Relaxed structures: HfNbCr2Mo4

A uniaxial stress strained HfNbCr2Mo4 along [001]. Positive strain is tensile. The atoms and the rest of the lattice relaxed, so that the only stress is the imposed one.

HfNbCr2Mo4 (P4/mmm), -1% uniaxial strain along [001], relaxed in r2SCAN (VASP):
{"group": "P4/mmm", "cell": {"a": 4.435, "c": 6.202}, "sites": [["Cr", "1a", 0, 0, 0], ["Cr", "1d", 0.5, 0.5, 0.5], ["Hf", "1b", 0, 0, 0.5], ["Mo", "4i", 0, 0.5, 0.2457], ["Nb", "1c", 0.5, 0.5, 0]]}

HfNbCr2Mo4 (P4/mmm), -1% uniaxial strain along [001], relaxed in PBEsol (Quantum ESPRESSO):
{"group": "P4/mmm", "cell": {"a": 4.404, "c": 6.157}, "sites": [["Cr", "1a", 0, 0, 0], ["Cr", "1d", 0.5, 0.5, 0.5], ["Hf", "1b", 0, 0, 0.5], ["Mo", "4i", 0, 0.5, 0.2458], ["Nb", "1c", 0.5, 0.5, 0]]}

HfNbCr2Mo4 (P4/mmm), +1% uniaxial strain along [001], relaxed in r2SCAN (VASP):
{"group": "P4/mmm", "cell": {"a": 4.411, "c": 6.328}, "sites": [["Cr", "1a", 0, 0, 0], ["Cr", "1d", 0.5, 0.5, 0.5], ["Hf", "1b", 0, 0, 0.5], ["Mo", "4i", 0, 0.5, 0.2451], ["Nb", "1c", 0.5, 0.5, 0]]}

HfNbCr2Mo4 (P4/mmm), +1% uniaxial strain along [001], relaxed in PBEsol (Quantum ESPRESSO):
{"group": "P4/mmm", "cell": {"a": 4.38, "c": 6.281}, "sites": [["Cr", "1a", 0, 0, 0], ["Cr", "1d", 0.5, 0.5, 0.5], ["Hf", "1b", 0, 0, 0.5], ["Mo", "4i", 0, 0.5, 0.2452], ["Nb", "1c", 0.5, 0.5, 0]]}

HfNbCr2Mo4 (P4/mmm), +2% uniaxial strain along [001], relaxed in r2SCAN (VASP):
{"group": "P4/mmm", "cell": {"a": 4.399, "c": 6.39}, "sites": [["Cr", "1a", 0, 0, 0], ["Cr", "1d", 0.5, 0.5, 0.5], ["Hf", "1b", 0, 0, 0.5], ["Mo", "4i", 0, 0.5, 0.2447], ["Nb", "1c", 0.5, 0.5, 0]]}

HfNbCr2Mo4 (P4/mmm), +2% uniaxial strain along [001], relaxed in PBEsol (Quantum ESPRESSO):
{"group": "P4/mmm", "cell": {"a": 4.369, "c": 6.343}, "sites": [["Cr", "1a", 0, 0, 0], ["Cr", "1d", 0.5, 0.5, 0.5], ["Hf", "1b", 0, 0, 0.5], ["Mo", "4i", 0, 0.5, 0.2449], ["Nb", "1c", 0.5, 0.5, 0]]}

HfNbCr2Mo4 (P4/mmm), +2% uniaxial strain along [001], other dimensions held, relaxed in r2SCAN (VASP):
{"group": "P4/mmm", "cell": {"a": 4.423, "c": 6.39}, "sites": [["Cr", "1a", 0, 0, 0], ["Cr", "1d", 0.5, 0.5, 0.5], ["Hf", "1b", 0, 0, 0.5], ["Mo", "4i", 0, 0.5, 0.2446], ["Nb", "1c", 0.5, 0.5, 0]]}

HfNbCr2Mo4 (P4/mmm), +2% uniaxial strain along [001], other dimensions held, relaxed in PBEsol (Quantum ESPRESSO):
{"group": "P4/mmm", "cell": {"a": 4.392, "c": 6.343}, "sites": [["Cr", "1a", 0, 0, 0], ["Cr", "1d", 0.5, 0.5, 0.5], ["Hf", "1b", 0, 0, 0.5], ["Mo", "4i", 0, 0.5, 0.2448], ["Nb", "1c", 0.5, 0.5, 0]]}
